Relaxed structures: HfSnSSe3

Sheets with different numbers of (100) layers were taken from layered HfSnSSe3, stacked as in the bulk. Indices refer to the conventional cell of the ordered crystal (Pm). Each sheet stands free in vacuum, and its atoms and in-plane lattice relaxed.

A sheet of HfSnSSe3 (Pm), 1 layer, relaxed in r2SCAN+D3(BJ):
6
Lattice="6.604 0 0 0 3.7405 0 0 0 16.1499" pbc="T T F"
Se 2.164 0 6.525
Se 5.597 1.87 6.543
Sn 3.356 1.87 8.003
Hf 0.017 0 8.227
S 1.049 1.87 9.533
Se 4.326 0 9.669

A sheet of HfSnSSe3 (Pm), 1 layer, relaxed in rVV10:
6
Lattice="6.8066 0 0 0 3.7429 0 0 0 16.1499" pbc="T T F"
Se 2.093 0 6.478
Se 5.832 1.871 6.506
Sn 3.522 1.871 7.887
Hf 0.045 0 8.34
S 1.053 1.871 9.625
Se 4.47 0 9.662

A sheet of HfSnSSe3 (Pm), 1 layer, relaxed in r2SCAN+rVV10:
6
Lattice="6.597 0 0 0 3.7359 0 0 0 16.1499" pbc="T T F"
Se 2.16 0 6.524
Se 5.591 1.868 6.542
Sn 3.351 1.868 8.004
Hf 0.016 0 8.225
S 1.05 1.868 9.534
Se 4.324 0 9.669

A sheet of HfSnSSe3 (Pm), 2 layers, relaxed in r2SCAN+D3(BJ):
12
Lattice="6.6069 0 0 0 3.7386 0 0 0 22.2358" pbc="T T F"
Se 2.118 0 6.477
Se 5.575 1.869 6.491
Sn 3.335 1.869 7.934
Hf 6.586 0 8.191
S 1.004 1.869 9.495
Se 4.281 0 9.609
Se 1.912 0 12.662
Se 5.35 1.869 12.681
Sn 3.103 1.869 14.139
Hf 6.377 0 14.362
S 0.794 1.869 15.672
Se 4.078 0 15.801

A sheet of HfSnSSe3 (Pm), 2 layers, relaxed in rVV10:
12
Lattice="6.8258 0 0 0 3.7685 0 0 0 22.2358" pbc="T T F"
Se 2.084 0 6.484
Se 5.826 1.884 6.486
Sn 3.523 1.884 7.857
Hf 0.001 0 8.312
Se 4.434 0 9.642
S 0.987 1.884 9.602
Se 1.878 0 12.621
Se 5.621 1.884 12.602
Sn 3.333 1.884 13.943
Hf 6.609 0 14.459
Se 4.172 0 15.734
S 0.693 1.884 15.771

A sheet of HfSnSSe3 (Pm), 2 layers, relaxed in r2SCAN+rVV10:
12
Lattice="6.6039 0 0 0 3.7362 0 0 0 22.2358" pbc="T T F"
Se 2.115 0 6.475
Se 5.574 1.868 6.489
Sn 3.334 1.868 7.932
Hf 6.583 0 8.191
S 1.005 1.868 9.496
Se 4.281 0 9.609
Se 1.911 0 12.66
Se 5.345 1.868 12.68
Sn 3.096 1.868 14.146
Hf 6.373 0 14.358
S 0.795 1.868 15.673
Se 4.08 0 15.804

A sheet of HfSnSSe3 (Pm), 3 layers, relaxed in r2SCAN+D3(BJ):
18
Lattice="6.6074 0 0 0 3.7382 0 0 0 28.3216" pbc="T T F"
Se 2.092 0 6.437
Se 5.549 1.869 6.451
Sn 3.309 1.869 7.893
Hf 6.56 0 8.15
S 0.977 1.869 9.454
Se 4.255 0 9.568
Se 1.865 0 12.614
Se 5.325 1.869 12.63
Sn 3.077 1.869 14.073
Hf 6.338 0 14.324
S 0.747 1.869 15.634
Se 4.031 0 15.741
Se 1.652 0 18.788
Se 5.088 1.869 18.807
Sn 2.839 1.869 20.269
Hf 6.116 0 20.485
S 0.533 1.869 21.797
Se 3.819 0 21.928

A sheet of HfSnSSe3 (Pm), 3 layers, relaxed in rVV10:
18
Lattice="6.8253 0 0 0 3.7714 0 0 0 28.3216" pbc="T T F"
Se 2.05 0 6.465
Se 5.789 1.886 6.467
Sn 3.487 1.886 7.839
Hf 6.789 0 8.294
Se 4.395 0 9.622
S 0.95 1.886 9.581
Se 1.859 0 12.599
Se 5.582 1.886 12.587
Sn 3.291 1.886 13.955
Hf 6.58 0 14.414
Se 4.169 0 15.739
S 0.701 1.886 15.72
Se 1.604 0 18.726
Se 5.339 1.886 18.707
Sn 3.052 1.886 20.055
Hf 6.332 0 20.56
Se 3.899 0 21.843
S 0.422 1.886 21.868

A sheet of HfSnSSe3 (Pm), 3 layers, relaxed in r2SCAN+rVV10:
18
Lattice="6.6067 0 0 0 3.7366 0 0 0 28.3216" pbc="T T F"
Se 2.087 0 6.433
Se 5.547 1.868 6.448
Sn 3.306 1.868 7.89
Hf 6.557 0 8.149
S 0.975 1.868 9.454
Se 4.253 0 9.567
Se 1.863 0 12.611
Se 5.324 1.868 12.628
Sn 3.076 1.868 14.073
Hf 6.338 0 14.324
S 0.748 1.868 15.637
Se 4.033 0 15.744
Se 1.653 0 18.788
Se 5.089 1.868 18.808
Sn 2.839 1.868 20.273
Hf 6.117 0 20.485
S 0.537 1.868 21.8
Se 3.823 0 21.931
